Relaxed structures: Be3ZnS3Se

In Be3ZnS3Se, every Zn atom was replaced by Mg or Cd. Each began in the structure of Be3ZnS3Se, and the atoms and the lattice relaxed within its symmetry.

Be3ZnS3Se (R3m), relaxed in PBE+D3 (VASP):
{"group": "R3m", "cell": {"a": 3.565, "c": 35.381}, "sites": [["Be", "3a", 0, 0, 0.2435], ["Be", "3a", 0, 0, 0.4993], ["Be", "3a", 0, 0, 0.7547], ["S", "3a", 0, 0, 0.0696], ["S", "3a", 0, 0, 0.5585], ["S", "3a", 0, 0, 0.8139], ["Se", "3a", 0, 0, 0.3058], ["Zn", "3a", 0, 0, 0.0046]]}

Be3CdS3Se (R3m), relaxed in PBE+D3 (VASP):
{"group": "R3m", "cell": {"a": 3.601, "c": 36.902}, "sites": [["Be", "3a", 0, 0, 0.2402], ["Be", "3a", 0, 0, 0.4996], ["Be", "3a", 0, 0, 0.7585], ["Cd", "3a", 0, 0, 0.0068], ["S", "3a", 0, 0, 0.0742], ["S", "3a", 0, 0, 0.5561], ["S", "3a", 0, 0, 0.815], ["Se", "3a", 0, 0, 0.2997]]}

Be3CdS3Se (R3m), held on the lattice of Be3ZnS3Se, relaxed in PBEsol (our DFT code):
{"group": "R3m", "cell": {"a": 3.556, "c": 35.257}, "sites": [["Be", "3a", 0, 0, 0.2396], ["Be", "3a", 0, 0, 0.499], ["Be", "3a", 0, 0, 0.7578], ["Cd", "3a", 0, 0, 0.0068], ["S", "3a", 0, 0, 0.0748], ["S", "3a", 0, 0, 0.5566], ["S", "3a", 0, 0, 0.8154], ["Se", "3a", 0, 0, 0.3]]}
